Relaxed structures: AgIn

Films of AgIn with (11-20) faces were cut to different thicknesses. Each has the bulk's composition, and bare surfaces. The in-plane lattice was held at the bulk's, and all atoms relaxed.

AgIn (P3m1), relaxed in PBEsol (Quantum ESPRESSO):
{"group": "P3m1", "cell": {"a": 3.176, "c": 9.319}, "sites": [["Ag", "1a", 0, 0, 0.01], ["Ag", "1b", "1/3", "2/3", 0.2401], ["In", "1a", 0, 0, 0.4833], ["In", "1c", "2/3", "1/3", 0.7666]]}

The (11-20) surface of AgIn (P3m1), 4.7 Å film, relaxed in PBEsol (Quantum ESPRESSO):
12
Lattice="9.3199 0 0 0 5.5029 0 0 0 16.1184" pbc="T T F"
In 4.78 2.766 6.373
In 2.23 4.37 6.373
Ag 7.034 1.116 6.716
Ag 9.257 2.789 6.705
Ag 9.3 0.005 8.059
In 2.264 1.64 8.059
Ag 7.018 3.855 8.059
In 4.716 5.436 8.059
Ag 7.034 1.116 9.402
Ag 9.257 2.789 9.413
In 4.78 2.766 9.746
In 2.23 4.37 9.745

The (11-20) surface of AgIn (P3m1), 6.2 Å film, relaxed in PBEsol (Quantum ESPRESSO):
16
Lattice="9.3199 0 0 0 5.5029 0 0 0 17.6775" pbc="T T F"
In 2.146 4.378 6.232
In 4.824 2.773 6.285
Ag 7.014 1.153 6.881
Ag 9.28 2.753 7.001
In 4.692 5.428 7.86
Ag 0.018 5.489 7.88
In 2.311 1.67 7.961
Ag 6.995 3.87 8.029
Ag 6.995 1.119 9.648
In 2.311 4.422 9.717
Ag 0.018 2.737 9.797
In 4.692 2.677 9.818
Ag 9.28 0.001 10.677
Ag 7.014 3.904 10.797
In 4.824 0.022 11.392
In 2.146 1.626 11.445

The (11-20) surface of AgIn (P3m1), 7.8 Å film, relaxed in PBEsol (Quantum ESPRESSO):
20
Lattice="9.3199 0 0 0 5.5029 0 0 0 19.2367" pbc="T T F"
In 4.863 2.723 6.198
In 2.111 4.505 6.155
Ag 7.07 1.163 6.899
Ag 9.252 2.866 6.855
In 2.279 1.734 7.896
In 4.713 5.394 7.867
Ag 9.314 0.005 8.096
Ag 7.011 3.807 8.142
Ag 7.019 0.844 9.618
In 4.797 2.623 9.618
Ag 9.248 2.659 9.618
In 2.212 4.51 9.618
Ag 9.314 0.005 11.141
Ag 7.011 3.807 11.095
In 2.279 1.734 11.341
In 4.713 5.394 11.37
Ag 7.07 1.163 12.338
Ag 9.252 2.866 12.381
In 4.863 2.723 13.039
In 2.111 4.505 13.081

The (11-20) surface of AgIn (P3m1), 9.4 Å film, relaxed in PBEsol (Quantum ESPRESSO):
24
Lattice="9.3199 0 0 0 5.5029 0 0 0 20.7959" pbc="T T F"
In 2.137 4.521 6.247
In 4.87 2.724 6.274
Ag 9.261 2.963 6.965
Ag 7.099 1.263 7.059
In 4.73 5.418 7.628
In 2.289 1.72 7.661
Ag 0.011 0.082 8.151
Ag 7.007 3.903 8.187
In 4.724 2.584 9.561
In 2.225 4.466 9.581
Ag 9.253 2.569 9.727
Ag 6.974 0.803 9.778
Ag 6.974 3.555 11.017
Ag 9.253 5.32 11.069
In 2.225 1.714 11.215
In 4.724 5.336 11.235
Ag 7.007 1.152 12.609
Ag 0.011 2.833 12.645
In 2.289 4.472 13.135
In 4.73 2.666 13.168
Ag 7.099 4.014 13.737
Ag 9.261 0.212 13.831
In 2.137 1.77 14.549
In 4.87 5.476 14.522
